Computed properties of ZrTiAs2Br2 (P2/m)

The starting structure is that of TiSe2 (P-3m1), with half of the Ti replaced by Zr and Se replaced by equal parts of As and Br in one ordered arrangement.

How was it computed?
PBE+D3(BJ): plane-wave DFT (GPAW), gave the structure

Computing times, on virtual CPUs of a shared server
Method | k-points | One run
PBE+D3(BJ) (GPAW) | 6×11×6 | 3.5 min on 4 CPUs
One run is the wall time to compute the 6-atom cell from scratch, at fixed geometry with those k-points, plus any analysis of its bands, orbitals and charges, which differs between methods.

The density of states is a broadened average over interpolated bands, and can be 20% or more from the value at the Fermi level itself. The formation energy's elemental references include the Br2 molecule.

Where are the atoms?
The crystal is monoclinic (P2/m). Its primitive cell in fractional coordinates:
a, b, c = 6.118, 3.522, 6.325 Å; α, β, γ = 90°, 91.69°, 90°
Ti 0 0.5 0.5
As 0.7386 0.5 0.1815
As 0.2614 0.5 0.8185
Br 0.2725 0 0.3433
Br 0.7275 0 0.6567
Zr 0 0 0

What does the calculation predict?
Method | Formation energy (eV/atom) | Volume per atom (Å³) | Density of states at E_F (states/eV per atom)
PBE+D3(BJ) | −0.848 | 22.71 | 0.41

It has no band gap in PBE+D3(BJ), and the states at the Fermi level are mainly Ti d and As p.